Computed properties of NiVO4 (C2/c)

The starting structure is a calculated one from the Open Quantum Materials Database.

How was it computed?
The geometry is from r2SCAN (our DFT code, 500 eV cutoff) under symmetry constraints. Single-point runs followed with the hybrid HSE06 (our DFT code). Values from PBEsol (our DFT code) follow a separate relaxation.

Computing times, on virtual CPUs of a shared AMD EPYC server
Method | k-points | One run
r2SCAN (our DFT code) | 6×6×4 | 88 s on 1 CPU
r2SCAN (VASP) | 6×6×4 | not given
PBEsol (our DFT code) | 6×6×4 | 54 s on 1 CPU
r2SCAN+rVV10 (our DFT code) | 6×6×4 | 51 s on 1 CPU
HSE06 (our DFT code) | 3×3×3 | 1.7 min on 1 CPU
HSE06 (VASP) | 3×3×3 | not given
PBEsol+DMFT (w2dynamics) | 8×8×6 | not given
One run is the wall time to compute the 12-atom cell from scratch, at fixed geometry with those k-points, plus any analysis of its bands, orbitals and charges, which differs between methods. DMFT's k-points and times are for primitive cells, which can have fewer atoms, and one run covers its bands and all the iterations of its loop.

Bulk NiVO4 was computed with parallel spins. At its relaxed geometry under PBEsol, the lower of two antiparallel starts ends within 15 meV per magnetic atom, so the true order is left open. That test may not hold for r2SCAN, which finds much larger moments.

Where are the atoms?
The crystal is monoclinic (C2/c). Its primitive cell in extended XYZ format, in Å:
12
Lattice="2.7486 -4.0392 -0.0818 2.7486 4.0392 -0.0818 -0.1787 0 5.9696" pbc="T T T"
O 2.662 -2.178 3.066
O 2.656 2.178 2.74
O 2.751 2.178 0.081
O 2.567 -2.178 5.725
O 1.154 -0.158 4.385
O 4.164 0.158 1.421
O 1.244 0.158 1.4
O 4.075 -0.158 4.406
V 2.615 -1.189 4.395
V 2.704 1.189 1.411
Ni -0.089 0 2.985
Ni 0 0 0

What does the calculation predict?
Property | Method and value
Band gap (eV) | r2SCAN gives 0.48, HSE06 gives 1.93, PBEsol gives 0.08
Formation energy (eV/atom) | r2SCAN gives −1.856, PBEsol gives −1.655
Spin moment per atom (μB) | r2SCAN gives 0.17, HSE06 gives 0.17, PBEsol gives 0.17
Volume per atom (Å³) | r2SCAN gives 11.04, PBEsol gives 10.93

In r2SCAN the valence edge is mainly O p and Ni d; the conduction edge is mainly O p and Ni d. The machine-learned potential PET-OMat-S disagrees on the volume per atom, giving 11.96 Å³. Dynamical mean-field theory (PBEsol+DMFT in w2dynamics; U = 8.9 eV and J = 0.93 eV on Ni d; U = 5.8 eV and J = 0.64 eV on V d; a static U of 8 eV on O p) describes the paramagnet at 600 K. Such results depend on U and J, and a gap is typically 0.6 eV off. The paramagnet is an insulator, whose states are 60% V and Ni d just below the gap and 57% just above. It has a gap of about 0.3 eV and unscreened d moments of up to 0.9 μB.

What is known of its stability?
At 0 K, PBEsol finds no imaginary vibration at the zone centre.